Relaxed structures: TiNb2Al9

One point defect at a time was put into TiNb2Al9: Nb vacancy; O interstitial. The perfect cell has 36 atoms. Its lattice was held, and the atoms relaxed.

TiNb2Al9 (Fmmm), relaxed in PBEsol:
{"group": "Fmmm", "cell": {"a": 5.404, "b": 8.574, "c": 16.203}, "sites": [["Al", "4a", 0, 0, 0], ["Al", "8f", 0.25, 0.25, 0.25], ["Al", "8i", 0, 0, 0.3348], ["Al", "16j", 0.25, 0.25, 0.083], ["Nb", "8i", 0, 0, 0.1672], ["Ti", "4b", 0, 0, 0.5]]}

TiNb2Al9 (Fmmm), relaxed in r2SCAN+D3(BJ):
{"group": "Fmmm", "cell": {"a": 5.388, "b": 8.534, "c": 16.155}, "sites": [["Al", "4a", 0, 0, 0], ["Al", "8f", 0.25, 0.25, 0.25], ["Al", "8i", 0, 0, 0.3348], ["Al", "16j", 0.25, 0.25, 0.083], ["Nb", "8i", 0, 0, 0.1672], ["Ti", "4b", 0, 0, 0.5]]}

A neutral Nb vacancy in TiNb2Al9 (Fmmm), 36-atom cell, relaxed in r2SCAN:
{"group": "Fmm2", "cell": {"a": 8.584, "b": 16.252, "c": 16.244}, "sites": [["Al", "4a", 0, 0, 0.0075], ["Al", "4a", 0, 0, 0.3263], ["Al", "4a", 0, 0, 0.6653], ["Al", "8b", 0.25, 0.25, 0.0841], ["Al", "8b", 0.25, 0.25, 0.25], ["Al", "8b", 0.25, 0.25, 0.4174], ["Al", "8c", 0, 0.1588, 0.1652], ["Al", "8c", 0, 0.1668, 0.4998], ["Al", "8c", 0, 0.167, 0.8353], ["Al", "16e", 0.2489, 0.0847, 0.7509], ["Al", "16e", 0.2492, 0.0829, 0.417], ["Al", "16e", 0.2497, 0.0844, 0.5815], ["Nb", "4a", 0, 0, 0.8324], ["Nb", "8c", 0, 0.1664, 0.3324], ["Nb", "8c", 0, 0.1666, 0.6673], ["Ti", "4a", 0, 0, 0.4997], ["Ti", "8c", 0, 0.1663, 0.0006]]}

A neutral Nb vacancy in TiNb2Al9 (Fmmm), 36-atom cell, relaxed in PBEsol:
{"group": "Fmm2", "cell": {"a": 8.574, "b": 16.211, "c": 16.203}, "sites": [["Al", "4a", 0, 0, 0.0081], ["Al", "4a", 0, 0, 0.3255], ["Al", "4a", 0, 0, 0.6653], ["Al", "8b", 0.25, 0.25, 0.0841], ["Al", "8b", 0.25, 0.25, 0.25], ["Al", "8b", 0.25, 0.25, 0.4174], ["Al", "8c", 0, 0.1581, 0.1652], ["Al", "8c", 0, 0.1668, 0.4998], ["Al", "8c", 0, 0.167, 0.8354], ["Al", "16e", 0.2485, 0.0847, 0.7509], ["Al", "16e", 0.2492, 0.0843, 0.5816], ["Al", "16e", 0.2493, 0.0829, 0.4169], ["Nb", "4a", 0, 0, 0.8326], ["Nb", "8c", 0, 0.1665, 0.3325], ["Nb", "8c", 0, 0.1667, 0.6673], ["Ti", "4a", 0, 0, 0.4996], ["Ti", "8c", 0, 0.1663, 0.0006]]}

A neutral Nb vacancy in TiNb2Al9 (Fmmm), 36-atom cell, relaxed in r2SCAN+D3(BJ):
{"group": "Fmm2", "cell": {"a": 8.534, "b": 16.163, "c": 16.155}, "sites": [["Al", "4a", 0, 0, 0.0079], ["Al", "4a", 0, 0, 0.326], ["Al", "4a", 0, 0, 0.6652], ["Al", "8b", 0.25, 0.25, 0.084], ["Al", "8b", 0.25, 0.25, 0.25], ["Al", "8b", 0.25, 0.25, 0.4175], ["Al", "8c", 0, 0.1584, 0.1651], ["Al", "8c", 0, 0.1668, 0.4998], ["Al", "8c", 0, 0.1669, 0.8353], ["Al", "16e", 0.2491, 0.0846, 0.7508], ["Al", "16e", 0.2493, 0.0829, 0.417], ["Al", "16e", 0.2497, 0.0843, 0.5816], ["Nb", "4a", 0, 0, 0.8325], ["Nb", "8c", 0, 0.1664, 0.3324], ["Nb", "8c", 0, 0.1667, 0.6673], ["Ti", "4a", 0, 0, 0.4996], ["Ti", "8c", 0, 0.1663, 0.0006]]}

A neutral O interstitial in TiNb2Al9 (Fmmm), 36-atom cell, relaxed in r2SCAN:
37
Lattice="0 8.5841 0 0 4.2921 -8.1221 -8.1259 -4.2921 0" pbc="T T T"
Al -6.691 2.184 -6.766
Al -4.015 2.173 -6.763
Al -6.723 6.488 -6.757
Al -4.04 6.472 -6.771
Al -1.317 10.741 -6.793
Al -1.356 6.443 -6.547
Al -2.701 4.312 -5.456
Al -5.386 0.048 -5.437
Nb -8.102 0.067 -5.43
Al -8.104 4.329 -5.413
Nb -5.401 4.34 -5.407
Nb -2.694 8.649 -5.345
Al -6.738 2.2 -4.061
Al -4.037 2.192 -4.054
Al -1.322 2.215 -4.146
Al -6.738 6.492 -4.061
Al -4.037 6.484 -4.068
Al -1.322 6.508 -3.977
Nb -2.694 4.357 -2.777
Al -8.104 0.037 -2.709
Nb -5.401 0.048 -2.716
Al -2.701 0.019 -2.666
Al -5.386 4.34 -2.685
Nb -8.102 4.359 -2.692
Al -1.356 2.151 -1.575
Al -6.691 -2.108 -1.356
Al -6.723 2.196 -1.365
Al -4.04 2.18 -1.351
Al -4.015 6.465 -1.359
Al -1.317 6.449 -1.329
Al -5.334 0.012 0
Ti -2.669 -0.004 0
Ti -7.985 0.061 0
O -1.335 2.967 0
Al -8.06 4.292 0
Ti -5.355 4.313 0
Al -2.652 4.29 0

A neutral O interstitial in TiNb2Al9 (Fmmm), 36-atom cell, relaxed in PBEsol:
37
Lattice="0 8.5737 0 0 4.2868 -8.1017 -8.1055 -4.2868 0" pbc="T T T"
Al -4.025 6.468 -6.757
Al -1.312 10.733 -6.776
Al -6.678 2.182 -6.748
Al -4.008 2.17 -6.748
Al -6.706 6.486 -6.741
Al -1.362 6.415 -6.535
Al -5.371 0.048 -5.423
Nb -8.079 0.065 -5.411
Al -8.086 4.319 -5.404
Nb -5.388 4.335 -5.395
Al -2.695 4.295 -5.441
Nb -2.687 8.638 -5.331
Al -1.317 2.209 -4.133
Al -6.721 6.482 -4.052
Al -4.027 6.474 -4.059
Al -6.721 2.195 -4.05
Al -4.027 2.187 -4.042
Al -1.317 6.496 -3.969
Nb -2.687 4.351 -2.771
Al -8.086 0.032 -2.697
Nb -5.388 0.048 -2.707
Al -2.695 0.008 -2.661
Al -5.371 4.335 -2.679
Nb -8.079 4.352 -2.691
Al -1.362 2.128 -1.567
Al -6.678 -2.105 -1.353
Al -6.706 2.199 -1.361
Al -4.008 6.457 -1.354
Al -4.025 2.181 -1.345
Al -1.312 6.446 -1.326
Al -5.319 0.017 0
Ti -2.666 -0.007 0
Ti -7.959 0.075 0
O -1.307 2.979 0
Al -8.048 4.309 0
Ti -5.345 4.311 0
Al -2.648 4.294 0

A neutral O interstitial in TiNb2Al9 (Fmmm), 36-atom cell, relaxed in r2SCAN+D3(BJ):
37
Lattice="0 8.5345 0 0 4.2672 -8.0774 -8.0813 -4.2672 0" pbc="T T T"
Al -1.31 10.68 -6.757
Al -6.655 2.171 -6.73
Al -3.993 2.161 -6.726
Al -4.018 6.435 -6.734
Al -6.686 6.45 -6.721
Al -1.345 6.404 -6.504
Al -5.356 0.047 -5.409
Nb -8.056 0.065 -5.4
Al -8.059 4.305 -5.385
Nb -5.371 4.314 -5.376
Al -2.686 4.287 -5.427
Nb -2.678 8.599 -5.316
Al -1.315 2.202 -4.126
Al -6.701 2.187 -4.039
Al -4.015 2.179 -4.032
Al -4.015 6.446 -4.046
Al -6.701 6.454 -4.038
Al -1.315 6.469 -3.952
Nb -2.678 4.332 -2.762
Al -8.059 0.037 -2.692
Nb -5.371 0.047 -2.701
Al -2.686 0.02 -2.65
Nb -8.056 4.332 -2.678
Al -5.356 4.315 -2.669
Al -1.345 2.137 -1.573
Al -6.686 2.183 -1.357
Al -3.993 6.428 -1.351
Al -6.655 -2.096 -1.347
Al -4.018 2.168 -1.343
Al -1.31 6.412 -1.321
Al -5.304 0.014 0
Ti -2.651 -0.001 0
Ti -7.945 0.059 0
O -1.336 2.943 0
Al -8.014 4.269 0
Ti -5.326 4.289 0
Al -2.641 4.271 0
